Relaxed structures: MgAuIn

In MgAuIn, every In atom was replaced by Ga or Sn. Each began in the structure of MgAuIn, and the atoms and the lattice relaxed within its symmetry.

MgAuIn (F-43m), relaxed in MS0 (VASP):
{"group": "F-43m", "cell": {"a": 6.415}, "sites": [["Au", "4c", 0.25, 0.25, 0.25], ["In", "4b", 0, 0, 0.5], ["Mg", "4a", 0, 0, 0]]}

MgAuGa (F-43m), relaxed in r2SCAN (our DFT code):
{"group": "F-43m", "cell": {"a": 6.197}, "sites": [["Au", "4c", 0.25, 0.25, 0.25], ["Ga", "4b", 0, 0, 0.5], ["Mg", "4a", 0, 0, 0]]}

MgAuGa (F-43m), relaxed in PBEsol (GPAW):
{"group": "F-43m", "cell": {"a": 6.191}, "sites": [["Au", "4c", 0.25, 0.25, 0.25], ["Ga", "4b", 0, 0, 0.5], ["Mg", "4a", 0, 0, 0]]}

MgAuGa (F-43m), relaxed in LDA (our DFT code):
{"group": "F-43m", "cell": {"a": 6.113}, "sites": [["Au", "4c", 0.25, 0.25, 0.25], ["Ga", "4b", 0, 0, 0.5], ["Mg", "4a", 0, 0, 0]]}

MgAuGa (F-43m), relaxed in MS2 (GPAW):
{"group": "F-43m", "cell": {"a": 6.186}, "sites": [["Au", "4c", 0.25, 0.25, 0.25], ["Ga", "4b", 0, 0, 0.5], ["Mg", "4a", 0, 0, 0]]}

MgAuGa (F-43m), relaxed in HISS (our DFT code):
{"group": "F-43m", "cell": {"a": 6.213}, "sites": [["Au", "4c", 0.25, 0.25, 0.25], ["Ga", "4b", 0, 0, 0.5], ["Mg", "4a", 0, 0, 0]]}

MgAuGa (F-43m), relaxed in HSE06 (our DFT code):
{"group": "F-43m", "cell": {"a": 6.226}, "sites": [["Au", "4c", 0.25, 0.25, 0.25], ["Ga", "4b", 0, 0, 0.5], ["Mg", "4a", 0, 0, 0]]}

MgAuSn (F-43m), relaxed in MS0 (VASP):
{"group": "F-43m", "cell": {"a": 6.398}, "sites": [["Au", "4c", 0.25, 0.25, 0.25], ["Mg", "4a", 0, 0, 0], ["Sn", "4b", 0, 0, 0.5]]}

MgAuSn (F-43m), relaxed in MS2 (GPAW):
{"group": "F-43m", "cell": {"a": 6.412}, "sites": [["Au", "4c", 0.25, 0.25, 0.25], ["Mg", "4a", 0, 0, 0], ["Sn", "4b", 0, 0, 0.5]]}

MgAuSn (F-43m), relaxed in HISS (our DFT code):
{"group": "F-43m", "cell": {"a": 6.431}, "sites": [["Au", "4c", 0.25, 0.25, 0.25], ["Mg", "4a", 0, 0, 0], ["Sn", "4b", 0, 0, 0.5]]}

MgAuSn (F-43m), relaxed in HSE06 (our DFT code):
{"group": "F-43m", "cell": {"a": 6.447}, "sites": [["Au", "4c", 0.25, 0.25, 0.25], ["Mg", "4a", 0, 0, 0], ["Sn", "4b", 0, 0, 0.5]]}
